Computed properties of Pb2HgZnSe4 (Pmmm)

Pb2HgZnSe4 was derived from Pb2CdZnSe4 (Pmmm; itself made from PbCdTe2 by substitution) by replacing Cd by Hg.

VASP relaxed the cell in r2SCAN, with PBE PAW potentials (Zn, Se, Hg, Pb_d), a 450 eV cutoff, Gaussian smearing of 0.1 eV. That geometry also served for the hybrid HSE06 (VASP). A copy was also relaxed with PBEsol (VASP).

Computing times, on virtual CPUs of a shared Intel Xeon server
Method | k-points | One run
r2SCAN (VASP) | 10×7×5 | not given
r2SCAN (GPAW) | 10×7×5 | 4 min on 8 CPUs
PBEsol (VASP) | 10×7×5 | not given
revTPSS (VASP) | 10×7×5 | not given
HSE06 (VASP) | 8×6×4 | not given
One run is the wall time to compute the 8-atom cell from scratch, at fixed geometry with those k-points, plus any analysis of its bands, orbitals and charges, which differs between methods. HSE06 (VASP) takes its exact exchange from every second k-point along each axis.

A machine-learned potential finds that this structure, once disturbed, distorts and gains at least 100 meV per atom. HSE06 tends to make a metal's bands too wide and its moments too large, so a GGA is often nearer to measurement. The density of states is a broadened average over interpolated bands, and can be 20% or more from the value at the Fermi level itself.

The crystal is orthorhombic (Pmmm). Its primitive cell in JSON:
{"lattice_angstrom": [[4.1037, 0.0, 0.0], [0.0, 5.8021, 0.0], [0.0, 0.0, 8.6129]], "species": ["Zn", "Se", "Se", "Se", "Se", "Hg", "Pb", "Pb"], "fractional": [[0.0, 0.0, 0.0], [0.0, 0.5, 0.0], [0.5, 0.0, 0.2065], [0.0, 0.5, 0.5], [0.5, 0.0, 0.7935], [0.0, 0.0, 0.5], [0.5, 0.5, 0.2445], [0.5, 0.5, 0.7555]]}

Property | r2SCAN | HSE06 | PBEsol
Formation energy (eV/atom) | −0.418 | n/a | −0.322
Volume per atom (Å³) | 25.63 | n/a | 24.74
Density of states at E_F (states/eV per atom) | 0.29 | 0.19 | 0.31

It has no band gap in r2SCAN. It has none in HSE06 either. VdW-DF2 in the program VASP disagrees on the volume per atom, giving 29.50 Å³.

At 0 K, the machine-learned potential MACE-MPA-0 finds it unstable, with imaginary vibration at the zone centre (down to 85i cm⁻¹).